Cubic CdMnFe4O8 from first principles

The starting structure is that of Fe5ZnO8 (F-43m), with the Fe on one of its sites replaced by Mn, and Zn replaced by Cd.

Method
VASP relaxed the atoms and the lattice in PBE+U, with PBE PAW potentials (O, Mn_pv, Fe_pv, Cd), a 520 eV cutoff, Gaussian smearing of 0.05 eV, U = 3.9 eV on Mn d, U = 5.3 eV on Fe d and 5×5×5 k-points along the computed cell's own vectors. r2SCAN was run once at that geometry, with no U, from the same starting spins. The spins are collinear and spin–orbit coupling is left out, so no moment has an orbital part. An atom's moment is the part within a sphere round it, so the atoms' moments needn't add up to the cell's. In a test, such moments on V to Ni lay typically 0.2 to 0.4 μB from measured ordered moments. In a test, a search of spin orders like the one below ended with antiparallel spins for three in four known antiferromagnets, and with parallel ones for seven in eight ferromagnets.

Computing times, on virtual CPUs of a shared Intel Xeon server
Method | k-points | Work | Runs | Total CPU time
PBE+U (VASP) | 5×5×5 | 1 cell of 14 atoms, relaxed | 7 | 31 min
r2SCAN (VASP) | 5×5×5 | 1 cell of 14 atoms, fixed geometry | 1 | 12 min
A total includes any relaxation, mostly from another method's geometry, and further runs for band edges, spin states, other properties or references, whose cells and meshes can differ.

The PBE+U formation energy is against the pure elements, each relaxed by the same method but with no U on Mn or Fe. It includes the fitted corrections of Wang et al. (2021) that the Materials Project uses: −0.687 eV for each O, −1.668 eV for each Mn and −2.256 eV for each Fe. In a test on known compounds, such values lay typically 0.05 eV per atom from measured enthalpies, and over 0.18 in one case of ten. It doesn't show whether the crystal is stable against other compounds.

Structure
The crystal is cubic, F-43m (No. 216), with a = 8.734 Å. These and the sites are of the conventional cell, and the computed one has 14 atoms.

Element | Site | Position | Spin moment in PBE+U (μB) | Spin moment in r2SCAN (μB)
O | 16e | 0.1127, 0.1127, 0.1127 | 0.23 | 0.27
O | 16e | 0.1422, 0.1422, 0.6422 | 0.26 | 0.33
Mn | 4c | 1/4, 1/4, 1/4 | −4.51 | −4.33
Fe | 16e | 0.1246, 0.1246, 0.8754 | 4.30 | 4.13
Cd | 4b | 0, 0, 1/2 | 0.04 | 0.04

Results
Property | Method and value
Net spin moment of the 14-atom cell | PBE+U gives 15.00 μB, r2SCAN gives 15.00 μB
Formation energy | PBE+U gives −1.727 eV/atom
Volume | PBE+U gives 11.90 Å³ per atom

In PBE+U the state given has antiparallel spins that don't cancel, and a gap at the computed k-points. Its spins started with sizes of 5 μB on Mn and 5 μB on Fe. The crystal was first relaxed from a start with parallel spins, and two other patterns of signs were then tried at that geometry. The lower lay 69 meV per atom of Fe or Mn below the first state, so it was relaxed in its turn and is the one given. The first had parallel spins, with a net moment of 25.00 μB for this cell. An order that wasn't tried may lie lower. The relaxation kept the symmetry of the atoms and their starting spins. Any distortions of under 0.02 Å were then averaged out.